Relaxed structures: InAl6P4As3

One point defect at a time was put into InAl6P4As3: P vacancy (site 1 of 4); As vacancy (site 3 of 3); H interstitial. The perfect cell has 42 atoms. Its lattice was held, and the atoms relaxed.

InAl6P4As3 (R3m), relaxed in r2SCAN:
{"group": "R3m", "cell": {"a": 3.975, "c": 68.28}, "sites": [["Al", "3a", 0, 0, 0.2862], ["Al", "3a", 0, 0, 0.4284], ["Al", "3a", 0, 0, 0.5712], ["Al", "3a", 0, 0, 0.7135], ["Al", "3a", 0, 0, 0.8588], ["Al", "3a", 0, 0, 0.9985], ["As", "3a", 0, 0, 0.0345], ["As", "3a", 0, 0, 0.6072], ["As", "3a", 0, 0, 0.7495], ["In", "3a", 0, 0, 0.1439], ["P", "3a", 0, 0, 0.1813], ["P", "3a", 0, 0, 0.3209], ["P", "3a", 0, 0, 0.4629], ["P", "3a", 0, 0, 0.8936]]}

A neutral P vacancy (site 1 of 4) in InAl6P4As3 (R3m), 42-atom cell, spin-polarized, relaxed in r2SCAN:
41
Lattice="-5.9624 -3.4424 0 -5.9624 3.4424 0 1.9875 -1.1475 -22.7601" pbc="T T T"
As -1.988 -0.984 -20.639
As -9.925 -1.045 -20.425
As -5.976 -1.044 -20.427
Al -7.95 0.176 -19.66
Al -5.996 -3.354 -19.627
Al -3.943 0.087 -19.627
As -5.967 -3.384 -17.158
As -7.95 0.085 -17.18
As -3.971 0.057 -17.158
Al -7.951 -2.224 -16.316
Al -3.976 -2.24 -16.299
Al -5.962 1.204 -16.301
P -7.951 -2.272 -13.946
P -3.977 -2.284 -13.932
P -5.959 1.162 -13.935
In -9.936 -1.14 -12.927
In -5.964 -1.137 -12.936
In -1.987 -1.132 -12.947
P -5.966 -1.194 -10.367
P -1.984 -1.193 -10.373
P -3.975 2.24 -10.354
Al -3.974 -0.069 -9.598
Al -7.952 -0.047 -9.606
Al 0.002 -0.049 -9.605
P -7.945 -0.078 -7.216
P -3.974 -0.122 -7.205
P -0.003 -0.079 -7.216
Al -5.941 1.065 -6.471
Al -2.008 1.066 -6.472
Al -3.974 -2.431 -6.386
As -5.922 1.03 -4.016
As -2.025 1.03 -4.017
As -3.974 -2.545 -3.874
Al -5.977 -1.277 -3.232
Al -1.971 -1.277 -3.232
Al -3.974 2.002 -2.823
P -6.001 -1.055 -0.877
P -1.95 -1.055 -0.878
Al -3.975 0.263 -0.448
Al -5.992 -3.294 -0.1
Al -7.923 0.148 -0.101

A neutral P vacancy (site 1 of 4) in InAl6P4As3 (R3m), 42-atom cell, spin-polarized, relaxed in PBEsol (doubtful: it relaxed to a cell whose proportions differ from the given one's by over 8%):
41
Lattice="-5.9542 -3.4377 0 -5.9542 3.4377 0 1.9847 -1.1459 -22.7027" pbc="T T T"
As -9.869 -1.125 -20.495
As -1.962 -1.059 -20.543
As -5.951 -1.117 -20.407
Al -5.925 -3.428 -19.612
Al -3.928 0.041 -19.594
Al -7.932 0.081 -19.621
As -5.936 -3.423 -17.135
As -7.929 0.039 -17.142
As -3.959 0.019 -17.123
Al -7.925 -2.264 -16.281
Al -3.959 -2.274 -16.257
Al -5.943 1.167 -16.258
P -7.937 -2.283 -13.907
P -3.969 -2.291 -13.889
P -5.949 1.15 -13.89
In -9.919 -1.146 -12.889
In -5.956 -1.144 -12.9
In -1.983 -1.138 -12.907
P -5.968 -1.163 -10.339
P -1.995 -1.163 -10.344
P -3.982 2.271 -10.321
Al -7.95 -0.016 -9.574
Al -3.981 -0.031 -9.571
Al -0.018 -0.014 -9.573
P -3.988 -0.064 -7.178
P -7.945 -0.023 -7.183
P -0.039 -0.019 -7.181
Al -3.992 -2.371 -6.39
Al -5.944 1.129 -6.433
Al -2.041 1.13 -6.41
As -5.926 1.13 -3.967
As -4.009 -2.457 -3.901
As -2.108 1.14 -3.932
Al -5.997 -1.194 -3.23
Al -2.018 -1.202 -3.231
Al -4.048 2.182 -2.696
P -5.934 -1.114 -0.877
P -1.961 -1.112 -0.879
Al -11.807 -0.008 -0.277
Al -3.944 0.176 -0.35
Al -7.86 0.067 -0.143

A neutral As vacancy (site 3 of 3) in InAl6P4As3 (R3m), 42-atom cell, spin-polarized, relaxed in r2SCAN:
41
Lattice="-5.9624 -3.4424 0 -5.9624 3.4424 0 1.9875 -1.1475 -22.7601" pbc="T T T"
Al -3.976 2 -22.604
As -6.045 -1.029 -20.392
As -1.904 -1.029 -20.392
Al -3.974 0.393 -19.938
Al -5.755 -3.334 -19.555
Al -8.155 0.109 -19.553
As -3.975 0.181 -17.354
As -5.949 -3.317 -17.118
As -7.964 0.126 -17.117
Al -3.976 -2.105 -16.351
Al -7.989 -2.186 -16.336
Al -5.923 1.256 -16.336
P -7.954 -2.229 -13.968
P -3.975 -2.191 -13.978
P -5.959 1.212 -13.967
In -9.938 -1.064 -12.991
In -5.967 -1.081 -12.962
In -1.983 -1.081 -12.966
P -9.937 -1.142 -10.411
P -5.965 -1.149 -10.391
P -1.985 -1.148 -10.396
Al -7.953 -0.006 -9.641
Al -3.974 -0.002 -9.648
Al 0.002 -0.01 -9.636
P -7.954 -0.046 -7.251
P -3.971 -0.045 -7.256
P 0.001 -0.056 -7.243
Al -3.98 -2.344 -6.487
Al -5.962 1.079 -6.479
Al -1.983 1.097 -6.487
As -3.977 -2.388 -4.017
As -5.962 1.007 -4.003
As -1.985 1.053 -4.016
Al -1.972 -1.249 -3.183
Al -3.99 2.194 -3.183
Al -5.962 -1.296 -3.088
P -7.942 2.14 -0.809
P -3.984 2.14 -0.809
P -5.963 -1.376 -0.664
Al -7.972 -0.148 -0.064
Al -3.954 -0.148 -0.065

A neutral As vacancy (site 3 of 3) in InAl6P4As3 (R3m), 42-atom cell, spin-polarized, relaxed in PBEsol (doubtful: it relaxed to a cell whose proportions differ from the given one's by over 8%):
41
Lattice="-5.9542 -3.4377 0 -5.9542 3.4377 0 1.9847 -1.1459 -22.7027" pbc="T T T"
Al -3.969 2.024 -22.513
As -6.077 -1.02 -20.32
As -1.862 -1.02 -20.321
Al -3.969 0.362 -19.887
Al -5.642 -3.34 -19.543
Al -8.251 0.098 -19.543
As -3.969 0.157 -17.325
As -5.933 -3.331 -17.099
As -7.961 0.107 -17.099
Al -7.975 -2.2 -16.312
Al -3.97 -2.124 -16.306
Al -5.918 1.237 -16.312
P -7.939 -2.241 -13.941
P -3.97 -2.199 -13.935
P -5.954 1.195 -13.941
In -9.924 -1.079 -12.972
In -5.961 -1.091 -12.932
In -1.976 -1.089 -12.936
P -9.924 -1.141 -10.398
P -5.958 -1.147 -10.371
P -1.981 -1.145 -10.376
Al -7.943 -0.005 -9.625
Al -3.968 0.001 -9.632
Al 0.003 -0.009 -9.618
P -7.945 -0.039 -7.235
P -3.965 -0.037 -7.24
P 0.001 -0.049 -7.223
Al -3.974 -2.331 -6.471
Al -5.954 1.084 -6.464
Al -1.981 1.105 -6.471
As -3.969 -2.367 -3.997
As -5.954 1.013 -3.987
As -1.985 1.069 -3.997
Al -1.962 -1.229 -3.159
Al -3.992 2.209 -3.16
Al -5.954 -1.283 -3.06
P -7.922 2.153 -0.785
P -3.986 2.153 -0.786
P -5.955 -1.365 -0.639
Al -7.961 -0.136 -0.046
Al -3.947 -0.136 -0.046

A neutral H interstitial in InAl6P4As3 (R3m), 42-atom cell, relaxed in r2SCAN:
43
Lattice="-5.9624 -3.4424 0 -5.9624 3.4424 0 1.9875 -1.1475 -22.7601" pbc="T T T"
As -9.938 -1.144 -20.479
As -5.966 -1.149 -20.479
As -1.984 -1.149 -20.479
Al -7.951 0 -19.636
Al -3.975 0 -19.646
Al 0 0.001 -19.636
As -7.951 0 -17.173
As -3.975 0 -17.181
As 0 0.001 -17.173
Al -3.975 -2.293 -16.326
Al -5.962 1.147 -16.328
Al -1.989 1.147 -16.326
P -3.974 -2.295 -13.972
P -5.961 1.147 -13.974
P -1.987 1.147 -13.972
In -5.962 -1.146 -12.954
In -1.986 -1.148 -12.954
In -3.976 2.294 -12.954
P -5.963 -1.184 -10.421
P -9.906 -1.129 -10.421
P -2.02 -1.129 -10.421
Al -0.001 -0.058 -9.658
Al -7.9 0.03 -9.658
Al -4.027 0.03 -9.656
H -5.955 1.141 -8.694
P -5.962 -3.348 -7.298
P -8.032 -0.048 -7.298
P -3.891 -0.049 -7.297
Al -5.962 1.147 -6.903
Al -3.975 -2.296 -6.526
Al -1.987 1.148 -6.526
As -5.963 1.148 -4.264
As -3.976 -2.295 -4.087
As -1.988 1.148 -4.087
Al -1.957 -1.165 -3.316
Al -5.963 -1.11 -3.314
Al -4.007 2.277 -3.315
P -1.977 -1.153 -0.926
P -5.963 -1.135 -0.925
P -3.986 2.289 -0.925
Al -5.963 -3.438 -0.189
Al -7.954 -0.002 -0.189
Al -3.972 -0.002 -0.189

A neutral H interstitial in InAl6P4As3 (R3m), 42-atom cell, relaxed in PBEsol (doubtful: it relaxed to a cell whose proportions differ from the given one's by over 8%):
43
Lattice="-5.9542 -3.4377 0 -5.9542 3.4377 0 1.9847 -1.1459 -22.7027" pbc="T T T"
As -9.923 -1.141 -20.427
As -5.957 -1.147 -20.427
As -1.979 -1.148 -20.427
Al -5.953 -3.437 -19.58
Al -7.938 0.001 -19.58
Al -3.968 0.001 -19.593
As -5.954 -3.437 -17.119
As -7.938 0.001 -17.119
As -3.969 0.001 -17.129
Al -3.969 -2.289 -16.27
Al -5.952 1.146 -16.268
Al -1.986 1.146 -16.27
P -3.968 -2.292 -13.918
P -5.952 1.145 -13.916
P -1.984 1.145 -13.918
In -5.953 -1.147 -12.907
In -1.983 -1.147 -12.907
In -3.968 2.291 -12.905
P -5.954 -1.206 -10.388
P -9.871 -1.116 -10.386
P -2.037 -1.116 -10.388
Al 0 -0.091 -9.632
Al -7.858 0.047 -9.63
Al -4.05 0.046 -9.631
H -5.95 1.141 -8.788
P -5.957 -3.346 -7.275
P -8.022 -0.047 -7.274
P -3.891 -0.048 -7.275
Al -5.957 1.145 -6.952
Al -3.973 -2.293 -6.513
Al -1.987 1.145 -6.513
As -5.956 1.146 -4.297
As -3.972 -2.292 -4.07
As -1.986 1.147 -4.07
Al -1.943 -1.171 -3.312
Al -5.957 -1.094 -3.31
Al -4.017 2.266 -3.31
P -1.972 -1.153 -0.923
P -5.954 -1.132 -0.922
P -3.981 2.286 -0.922
Al -5.954 -3.432 -0.194
Al -7.943 -0.002 -0.194
Al -3.965 -0.002 -0.194
